Relaxed structures: CdSnP2

In CdSnP2, one P atom in 16 was replaced by N, Cl or Br. All runs used one cell of 32 atoms, in which the atoms and the lattice relaxed.

N substituting for P in CdSnP2 (I-42d), 1 in 16, relaxed in HSE06:
32
Lattice="5.8759 -5.8997 0.0196 -5.8759 -5.8997 -0.0196 -0.0385 5.8997 -11.4092" pbc="T T T"
Sn -2.949 -2.883 -11.342
Cd -0.084 -0.011 -11.285
P -1.508 -4.402 -9.938
P 1.454 -1.539 -9.896
P -4.434 -1.408 -9.947
P -1.67 1.484 -9.909
Cd -0.062 2.947 -8.556
Sn 2.923 -0.013 -8.546
Cd 0.132 -3.15 -8.356
Sn -3.137 0.101 -8.401
P -1.501 -1.4 -7.168
N 1.445 -4.672 -7.126
P 4.391 -1.4 -7.084
P 1.445 1.431 -7.126
Sn 0.15 -5.798 -5.871
Cd 2.758 -3.15 -5.896
Cd -2.924 -2.952 -5.716
Sn -0.033 -0.013 -5.706
P -1.316 -4.416 -4.362
P 1.436 -1.539 -4.356
P 1.448 -7.308 -4.324
P 4.398 -4.402 -4.313
Cd -2.902 -5.91 -2.986
Sn -0.038 -8.783 -2.929
Cd 2.916 -5.856 -2.798
Sn 0.024 -2.951 -2.834
P -4.405 -4.353 -1.559
P -1.474 -7.375 -1.431
P -1.474 -1.515 -1.431
P 1.458 -4.353 -1.303
Cd 0.012 -11.756 -0.044
Sn 2.905 -8.851 -0.009

N substituting for P in CdSnP2 (I-42d), 1 in 16, relaxed in PBEsol:
32
Lattice="5.8349 -5.8578 0.0181 -5.8349 -5.8578 -0.0181 -0.0355 5.8578 -11.3793" pbc="T T T"
Sn -2.922 -2.861 -11.309
Cd -0.078 -0.014 -11.254
P -1.462 -4.368 -9.906
P 1.415 -1.535 -9.869
P -4.431 -1.397 -9.922
P -1.624 1.476 -9.888
Sn 2.903 -0.015 -8.528
Cd -0.061 2.929 -8.529
Sn -3.104 0.1 -8.386
Cd 0.144 -3.133 -8.321
P -1.479 -1.422 -7.156
N 1.437 -4.615 -7.108
P 4.352 -1.422 -7.059
P 1.437 1.449 -7.108
Cd 2.729 -3.133 -5.894
Sn 0.142 -5.758 -5.847
Cd -2.901 -2.928 -5.705
Sn -0.03 -0.015 -5.688
P 1.469 -7.255 -4.312
P -1.338 -4.382 -4.345
P 4.335 -4.368 -4.309
P 1.458 -1.535 -4.347
Cd -2.884 -5.872 -2.979
Sn -0.04 -8.719 -2.924
Cd 2.896 -5.807 -2.793
Sn 0.025 -2.927 -2.821
P -4.374 -4.351 -1.561
P -1.463 -7.292 -1.427
P -1.463 -1.469 -1.427
P 1.448 -4.351 -1.293
Cd 0.013 -11.664 -0.043
Sn 2.884 -8.785 -0.015

N substituting for P in CdSnP2 (I-42d), 1 in 16, relaxed in r2SCAN:
32
Lattice="5.8782 -5.9023 0.0188 -5.8782 -5.9023 -0.0188 -0.037 5.9023 -11.4179" pbc="T T T"
Sn -2.946 -2.883 -11.349
Cd -0.081 -0.012 -11.291
P -4.443 -1.409 -9.955
P -1.497 -4.403 -9.943
P 1.448 -1.542 -9.903
P -1.661 1.486 -9.918
Sn 2.926 -0.013 -8.554
Cd -0.061 2.949 -8.562
Cd 0.136 -3.152 -8.354
Sn -3.134 0.1 -8.41
P -1.499 -1.409 -7.175
N 1.446 -4.667 -7.131
P 4.392 -1.409 -7.088
P 1.446 1.438 -7.131
Sn 0.149 -5.802 -5.872
Cd 2.757 -3.152 -5.909
Cd -2.925 -2.954 -5.72
Sn -0.033 -0.013 -5.709
P -1.325 -4.417 -4.364
P 1.445 -1.542 -4.36
P 1.458 -7.311 -4.327
P 4.39 -4.403 -4.32
Cd -2.904 -5.914 -2.99
Sn -0.039 -8.786 -2.933
Cd 2.918 -5.856 -2.8
Sn 0.024 -2.952 -2.834
P -4.408 -4.363 -1.563
P -1.474 -7.369 -1.432
P -1.474 -1.506 -1.432
P 1.459 -4.363 -1.301
Cd 0.012 -11.758 -0.045
Sn 2.905 -8.854 -0.012

N substituting for P in CdSnP2 (I-42d), 1 in 16, relaxed in r2SCAN+SOC:
32
Lattice="5.8758 -5.8997 0.0187 -5.8758 -5.8997 -0.0187 -0.0368 5.8997 -11.415" pbc="T T T"
Sn -2.944 -2.882 -11.346
Cd -0.081 -0.012 -11.289
P -4.441 -1.408 -9.953
P -1.495 -4.401 -9.941
P 1.447 -1.541 -9.9
P -1.659 1.485 -9.916
Sn 2.925 -0.013 -8.552
Cd -0.06 2.947 -8.56
Cd 0.136 -3.15 -8.352
Sn -3.132 0.1 -8.408
P -1.499 -1.409 -7.173
N 1.446 -4.665 -7.13
P 4.391 -1.409 -7.087
P 1.446 1.438 -7.13
Sn 0.148 -5.799 -5.87
Cd 2.756 -3.15 -5.908
Cd -2.924 -2.952 -5.719
Sn -0.033 -0.013 -5.708
P -1.325 -4.415 -4.363
P 1.445 -1.541 -4.359
P 1.458 -7.308 -4.326
P 4.387 -4.401 -4.319
Cd -2.903 -5.912 -2.989
Sn -0.039 -8.782 -2.932
Cd 2.916 -5.853 -2.8
Sn 0.024 -2.951 -2.833
P -4.406 -4.361 -1.563
P -1.474 -7.365 -1.432
P -1.474 -1.505 -1.432
P 1.459 -4.361 -1.301
Cd 0.012 -11.753 -0.045
Sn 2.904 -8.851 -0.012

N substituting for P in CdSnP2 (I-42d), 1 in 16, relaxed in HISS:
32
Lattice="5.8363 -5.8596 0.0189 -5.8363 -5.8596 -0.0189 -0.0371 5.8596 -11.3546" pbc="T T T"
Sn -2.926 -2.863 -11.287
Cd -0.083 -0.009 -11.232
P -1.5 -4.372 -9.892
P 1.45 -1.528 -9.85
P -4.396 -1.397 -9.899
P -1.664 1.474 -9.861
Sn 2.903 -0.012 -8.507
Cd -0.059 2.927 -8.518
Sn -3.114 0.101 -8.358
Cd 0.131 -3.127 -8.316
N 1.436 -4.65 -7.092
P -1.491 -1.386 -7.13
P 4.363 -1.386 -7.054
P 1.436 1.416 -7.092
Cd 2.741 -3.127 -5.868
Sn 0.15 -5.758 -5.845
Cd -2.905 -2.933 -5.685
Sn -0.032 -0.012 -5.677
P 1.432 -7.257 -4.304
P -1.301 -4.386 -4.341
P 4.372 -4.372 -4.292
P 1.422 -1.528 -4.334
Cd -2.882 -5.869 -2.97
Sn -0.038 -8.723 -2.915
Cd 2.897 -5.818 -2.784
Sn 0.024 -2.932 -2.82
P -4.377 -4.318 -1.551
P -1.464 -7.33 -1.424
P -1.464 -1.512 -1.424
P 1.449 -4.318 -1.297
Cd 0.012 -11.677 -0.045
Sn 2.884 -8.792 -0.009

Cl substituting for P in CdSnP2 (I-42d), 1 in 16, relaxed in HSE06:
32
Lattice="5.9614 -5.9156 -0.0484 -5.9647 -5.9195 0.1041 0.1514 5.9732 -11.7763" pbc="T T T"
Sn 3.1 2.964 -11.79
Cd 6.059 0.034 -11.726
Sn -2.849 2.977 -11.715
P -1.224 1.555 -10.388
P 1.689 -1.4 -10.331
P -1.479 -4.441 -10.164
P -4.279 -1.467 -10.18
Cd -0.043 -2.698 -8.986
Sn -2.558 -0.059 -9.044
Sn 3.061 0.017 -8.749
Cd 0.076 3.078 -8.698
Cl 2.154 -4.135 -8.006
P 4.591 -1.302 -7.281
P 1.532 1.445 -7.327
P -1.472 -1.434 -7.243
Sn 0.048 0.039 -5.855
Sn 0.179 -5.596 -5.785
Cd 3.213 -2.691 -5.677
Cd -3.041 -2.949 -5.644
P 4.499 -4.504 -4.41
P 1.359 -1.519 -4.369
P 1.287 -7.428 -4.327
P -1.571 -4.499 -4.224
Cd 2.936 -6.026 -2.978
Sn -0.113 -2.989 -2.888
Sn -0.018 -8.938 -2.832
Cd -3.073 -5.961 -2.763
P 1.515 -4.383 -1.545
P -1.526 -7.513 -1.375
P -1.523 -1.535 -1.376
P -4.547 -4.455 -1.273
Cd 0.076 -5.93 -0.119

Cl substituting for P in CdSnP2 (I-42d), 1 in 16, relaxed in PBEsol:
32
Lattice="5.9141 -5.8692 -0.0444 -5.9156 -5.8713 0.1016 0.1436 5.9271 -11.7218" pbc="T T T"
Cd 6.005 0.036 -11.674
Sn -2.842 2.946 -11.658
Sn 3.071 2.946 -11.726
P 1.64 -1.385 -10.28
P -1.194 1.546 -10.33
P -1.441 -4.409 -10.114
P -4.291 -1.453 -10.127
Sn -2.545 -0.068 -8.989
Cd -0.052 -2.675 -8.927
Sn 3.035 0.013 -8.702
Cd 0.066 3.055 -8.658
Cl 2.145 -4.035 -7.954
P 1.517 1.465 -7.291
P -1.472 -1.462 -7.186
P 4.573 -1.301 -7.23
Sn 0.201 -5.521 -5.786
Sn 0.044 0.041 -5.824
Cd 3.183 -2.679 -5.662
Cd -3.014 -2.924 -5.615
P 4.423 -4.475 -4.384
P 1.369 -1.517 -4.35
P 1.289 -7.355 -4.328
P -1.575 -4.481 -4.224
Cd 2.914 -5.993 -2.961
Sn -0.118 -2.973 -2.875
Sn -0.025 -8.86 -2.827
Cd -3.051 -5.926 -2.764
P 1.512 -4.377 -1.54
P -1.512 -7.415 -1.368
P -1.515 -1.502 -1.367
P -4.512 -4.45 -1.286
Cd 0.078 -5.877 -0.111

Cl substituting for P in CdSnP2 (I-42d), 1 in 16, relaxed in r2SCAN:
32
Lattice="5.9562 -5.9142 -0.0461 -5.9619 -5.9206 0.1076 0.1538 5.9788 -11.7827" pbc="T T T"
Sn 3.101 2.973 -11.788
Cd 6.057 0.042 -11.731
Sn -2.849 2.979 -11.719
P -1.212 1.559 -10.39
P 1.679 -1.389 -10.337
P -1.466 -4.436 -10.16
P -4.288 -1.459 -10.174
Cd -0.039 -2.69 -8.981
Sn -2.554 -0.056 -9.041
Sn 3.062 0.022 -8.751
Cd 0.075 3.084 -8.7
Cl 2.165 -4.093 -8.005
P 4.593 -1.3 -7.278
P 1.53 1.457 -7.329
P -1.477 -1.442 -7.235
Sn 0.047 0.041 -5.855
Sn 0.188 -5.591 -5.792
Cd 3.207 -2.696 -5.688
Cd -3.038 -2.949 -5.639
P 4.48 -4.506 -4.411
P 1.365 -1.523 -4.374
P 1.285 -7.425 -4.328
P -1.573 -4.505 -4.228
Cd 2.933 -6.031 -2.976
Sn -0.114 -2.989 -2.888
Sn -0.026 -8.938 -2.831
Cd -3.072 -5.967 -2.768
P 1.518 -4.388 -1.545
P -1.529 -7.504 -1.371
P -1.524 -1.529 -1.373
P -4.546 -4.467 -1.277
Cd 0.076 -5.927 -0.122

Cl substituting for P in CdSnP2 (I-42d), 1 in 16, relaxed in r2SCAN+SOC:
32
Lattice="5.954 -5.9119 -0.0463 -5.9598 -5.9184 0.1075 0.1539 5.9763 -11.7798" pbc="T T T"
Sn 3.1 2.971 -11.786
Cd 6.055 0.042 -11.728
Sn -2.848 2.978 -11.716
P -1.211 1.558 -10.388
P 1.678 -1.389 -10.334
P -1.465 -4.435 -10.157
P -4.287 -1.459 -10.171
Cd -0.039 -2.69 -8.978
Sn -2.552 -0.057 -9.039
Sn 3.061 0.022 -8.749
Cd 0.075 3.083 -8.699
Cl 2.165 -4.091 -8.003
P 4.591 -1.3 -7.276
P 1.53 1.457 -7.327
P -1.476 -1.443 -7.234
Sn 0.047 0.041 -5.854
Sn 0.186 -5.589 -5.791
Cd 3.205 -2.695 -5.686
Cd -3.037 -2.947 -5.639
P 4.478 -4.504 -4.411
P 1.365 -1.522 -4.372
P 1.285 -7.422 -4.327
P -1.573 -4.503 -4.227
Cd 2.932 -6.028 -2.976
Sn -0.114 -2.988 -2.887
Sn -0.026 -8.935 -2.831
Cd -3.071 -5.965 -2.767
P 1.518 -4.387 -1.544
P -1.528 -7.5 -1.371
P -1.523 -1.529 -1.373
P -4.544 -4.465 -1.277
Cd 0.076 -5.925 -0.122

Cl substituting for P in CdSnP2 (I-42d), 1 in 16, relaxed in HISS:
32
Lattice="5.92 -5.8726 -0.0497 -5.9272 -5.8803 0.1036 0.1541 5.9302 -11.7103" pbc="T T T"
Cd 6.019 0.035 -11.663
Sn 3.081 2.943 -11.724
Sn -2.827 2.957 -11.649
P 1.681 -1.395 -10.271
P -1.22 1.54 -10.33
P -1.476 -4.413 -10.107
P -4.245 -1.458 -10.123
Sn -2.541 -0.06 -8.99
Cd -0.037 -2.697 -8.927
Sn 3.042 0.014 -8.702
Cd 0.079 3.056 -8.653
Cl 2.157 -4.098 -7.965
P 1.523 1.429 -7.288
P -1.456 -1.419 -7.205
P 4.552 -1.298 -7.241
Sn 0.165 -5.566 -5.757
Sn 0.05 0.039 -5.821
Cd -3.018 -2.925 -5.624
Cd 3.178 -2.684 -5.648
P 4.478 -4.471 -4.387
P 1.278 -7.375 -4.303
P 1.346 -1.507 -4.343
P -1.56 -4.466 -4.201
Cd 2.916 -5.975 -2.961
Sn -0.112 -2.967 -2.875
Sn -0.02 -8.873 -2.819
Cd -3.052 -5.918 -2.745
P 1.501 -4.347 -1.533
P -1.518 -7.468 -1.366
P -1.513 -1.529 -1.37
P -4.52 -4.417 -1.266
Cd 0.073 -5.89 -0.116

Br substituting for P in CdSnP2 (I-42d), 1 in 16, relaxed in HSE06:
32
Lattice="5.9684 -5.9382 -0.0419 -5.9619 -5.9322 0.1073 0.1431 6.0005 -11.8136" pbc="T T T"
Cd 6.062 0.02 -11.757
P 1.697 -1.377 -10.397
P -1.215 1.555 -10.441
P -1.486 -4.45 -10.22
P -4.278 -1.49 -10.232
Cd -0.072 -2.667 -9.08
Sn -2.538 -0.093 -9.111
Sn 3.068 0.019 -8.786
Cd 0.072 3.081 -8.734
Br 2.139 -4.077 -7.999
P 1.532 1.444 -7.365
P -1.467 -1.444 -7.283
P 4.618 -1.286 -7.312
Sn 0.052 0.035 -5.888
Sn 0.204 -5.63 -5.754
Cd -3.038 -2.971 -5.673
Cd 3.273 -2.655 -5.653
P 4.515 -4.529 -4.424
P 1.365 -1.515 -4.388
P 1.3 -7.489 -4.324
P -1.574 -4.514 -4.236
Cd 2.952 -6.064 -2.998
Sn -0.107 -2.996 -2.914
Sn 0.006 -8.998 -2.825
Cd -3.064 -5.981 -2.764
P 1.523 -4.402 -1.589
P -1.512 -7.553 -1.391
P -1.514 -1.548 -1.391
P -4.535 -4.484 -1.263
Cd 0.089 -5.943 -0.157
Sn 2.949 -3.04 -0.044
Sn -2.99 -3.009 0.054

Br substituting for P in CdSnP2 (I-42d), 1 in 16, relaxed in PBEsol:
32
Lattice="5.919 -5.8939 -0.0357 -5.9089 -5.8844 0.1027 0.1299 5.9557 -11.7629" pbc="T T T"
Cd 5.999 0.019 -11.706
Sn -2.844 2.962 -11.703
P -1.193 1.544 -10.385
P 1.639 -1.359 -10.349
P -1.453 -4.418 -10.176
P -4.296 -1.481 -10.185
Sn -2.533 -0.107 -9.059
Cd -0.095 -2.638 -9.027
Sn 3.036 0.016 -8.74
Cd 0.054 3.053 -8.696
Br 2.133 -3.973 -7.962
P 4.598 -1.283 -7.263
P 1.512 1.465 -7.33
P -1.474 -1.471 -7.224
Sn 0.044 0.039 -5.859
Sn 0.236 -5.559 -5.757
Cd -3.008 -2.949 -5.648
Cd 3.249 -2.633 -5.627
P 4.435 -4.499 -4.395
P 1.372 -1.509 -4.369
P 1.304 -7.421 -4.326
P -1.572 -4.498 -4.242
Cd 2.929 -6.035 -2.982
Sn -0.113 -2.981 -2.903
Sn 0.002 -8.925 -2.817
Cd -3.037 -5.945 -2.767
P 1.52 -4.397 -1.589
P -1.495 -7.456 -1.385
P -1.508 -1.516 -1.382
P -4.495 -4.481 -1.274
Cd 0.091 -5.888 -0.15
Sn 2.926 -3.014 -0.037

Br substituting for P in CdSnP2 (I-42d), 1 in 16, relaxed in r2SCAN:
32
Lattice="5.9632 -5.9381 -0.04 -5.9573 -5.9329 0.1109 0.1448 6.0062 -11.8267" pbc="T T T"
Cd 6.059 0.025 -11.767
Sn -2.845 2.995 -11.769
P 1.688 -1.364 -10.411
P -1.203 1.559 -10.45
P -1.471 -4.445 -10.223
P -4.285 -1.485 -10.235
Cd -0.071 -2.653 -9.087
Sn -2.533 -0.093 -9.115
Sn 3.069 0.027 -8.793
Cd 0.071 3.087 -8.741
Br 2.14 -4.051 -8.003
P 1.529 1.456 -7.371
P -1.471 -1.454 -7.28
P 4.624 -1.281 -7.315
Sn 0.051 0.038 -5.892
Sn 0.215 -5.625 -5.757
Cd -3.034 -2.969 -5.674
Cd 3.275 -2.65 -5.661
P 4.495 -4.531 -4.429
P 1.37 -1.518 -4.395
P 1.3 -7.489 -4.327
P -1.577 -4.518 -4.241
Cd 2.95 -6.071 -3
Sn -0.108 -2.996 -2.915
Sn 0.001 -9.002 -2.824
Cd -3.063 -5.986 -2.768
P 1.526 -4.409 -1.593
P -1.512 -7.545 -1.389
P -1.515 -1.541 -1.389
P -4.532 -4.497 -1.263
Cd 0.089 -5.941 -0.162
Sn 2.947 -3.04 -0.04

Br substituting for P in CdSnP2 (I-42d), 1 in 16, relaxed in r2SCAN+SOC:
32
Lattice="5.9609 -5.9365 -0.0393 -5.9553 -5.9316 0.1108 0.1442 6.0055 -11.824" pbc="T T T"
Cd 6.056 0.025 -11.763
Sn -2.845 2.994 -11.766
P 1.686 -1.362 -10.408
P -1.203 1.559 -10.447
P -1.471 -4.443 -10.221
P -4.285 -1.484 -10.232
Cd -0.073 -2.651 -9.085
Sn -2.534 -0.091 -9.112
Sn 3.067 0.027 -8.79
Cd 0.07 3.086 -8.739
Br 2.139 -4.047 -8.001
P 1.528 1.456 -7.369
P -1.472 -1.453 -7.278
P 4.621 -1.281 -7.312
Sn 0.05 0.038 -5.891
Sn 0.215 -5.625 -5.756
Cd -3.032 -2.969 -5.673
Cd 3.273 -2.649 -5.659
P 4.492 -4.53 -4.427
P 1.37 -1.516 -4.394
P 1.299 -7.488 -4.325
P -1.576 -4.517 -4.24
Cd 2.948 -6.069 -2.999
Sn -0.108 -2.995 -2.915
Sn 0.001 -9 -2.823
Cd -3.06 -5.984 -2.768
P 1.526 -4.408 -1.592
P -1.512 -7.543 -1.388
P -1.514 -1.541 -1.389
P -4.53 -4.496 -1.263
Cd 0.089 -5.939 -0.161
Sn 2.946 -3.039 -0.039

Br substituting for P in CdSnP2 (I-42d), 1 in 16, relaxed in HISS:
32
Lattice="5.9254 -5.8957 -0.0421 -5.924 -5.8948 0.1089 0.1472 5.9619 -11.7533" pbc="T T T"
Cd 6.021 0.025 -11.697
P -1.21 1.544 -10.387
P 1.69 -1.366 -10.342
P -1.481 -4.418 -10.163
P -4.241 -1.478 -10.178
Sn -2.521 -0.088 -9.06
Cd -0.063 -2.658 -9.024
Sn 3.05 0.021 -8.742
Cd 0.077 3.063 -8.691
Br 2.136 -4.041 -7.963
P 4.579 -1.279 -7.275
P 1.523 1.429 -7.328
P -1.453 -1.426 -7.247
Sn 0.054 0.036 -5.857
Sn 0.194 -5.601 -5.723
Cd -3.013 -2.947 -5.654
Cd 3.238 -2.644 -5.625
P 4.49 -4.496 -4.403
P 1.351 -1.501 -4.364
P 1.29 -7.441 -4.298
P -1.563 -4.482 -4.213
Cd 2.931 -6.015 -2.982
Sn -0.106 -2.975 -2.901
Sn 0.002 -8.937 -2.81
Cd -3.044 -5.938 -2.746
P 1.509 -4.367 -1.578
P -1.505 -7.509 -1.381
P -1.504 -1.543 -1.385
P -4.508 -4.448 -1.252
Cd 0.085 -5.903 -0.155
Sn 2.927 -3.018 -0.043
Sn -2.97 -2.987 0.055
